Ti4NiCu3 (P4mm)

This crystal was modelled from Ti4CoCu3 (P4mm; itself made from TiCu by substitution) by replacing Co by Rh, then replacing Rh by Ni.

Method
Our DFT code relaxed the cell in r2SCAN, with our DFT code's soft PAW datasets, plane waves to 500 eV, Gaussian smearing of 0.1 eV. A copy was also relaxed with the hybrid HSE06 (our DFT code) and PBEsol (our DFT code).

Computing times, on virtual CPUs of a shared AMD EPYC server
Method | k-points | One run
r2SCAN (our DFT code) | 9×9×7 | 65 s on 1 CPU
PBEsol (our DFT code) | 9×9×7 | 54 s on 1 CPU
rMS-RPBEl (VASP) | 9×9×7 | not given
HSE06 (our DFT code) | 7×7×6 | 64 s on 6 CPUs
One run is the wall time to compute the 8-atom cell from scratch, at fixed geometry with those k-points, plus any analysis of its bands, orbitals and charges, which differs between methods.

The properties listed below are for a state with no moment on Ni. HSE06 tends to make a metal's bands too wide and its moments too large, so a GGA is often nearer to measurement. The density of states is a broadened average over interpolated bands, and can be 20% or more from the value at the Fermi level itself.

Structure
data_Ti4NiCu3
_symmetry_space_group_name_H-M 'P4mm'
_symmetry_Int_Tables_number 99
_cell_length_a 4.351
_cell_length_b 4.351
_cell_length_c 5.873
_cell_angle_alpha 90
_cell_angle_beta 90
_cell_angle_gamma 90
loop_
_atom_site_label
_atom_site_fract_x
_atom_site_fract_y
_atom_site_fract_z
Ti1 0 0.5 0.6514
Ti2 0.5 0.5 0.3558
Ti3 0 0 0.3525
Ni1 0 0 0.8771
Cu1 0 0.5 0.1088
Cu2 0.5 0.5 0.894

Properties
Formation energy (eV/atom): r2SCAN gives −0.194, HSE06 gives −0.170, PBEsol gives −0.204
Volume per atom (Å³): r2SCAN gives 13.90, HSE06 gives 14.01, PBEsol gives 13.62
Bulk modulus (GPa): HSE06 gives 146, PBEsol gives 152
Density of states at E_F (states/eV per atom): r2SCAN gives 0.61, HSE06 gives 0.46, PBEsol gives 0.61

It has no band gap in r2SCAN, and the states at the Fermi level are mainly Ti d. It has none in HSE06 either.

Stability
At 0 K, r2SCAN finds no imaginary vibration at the zone centre, though the machine-learned potential SevenNet-0 finds it unstable, with imaginary vibration at the zone centre (down to 30i cm⁻¹).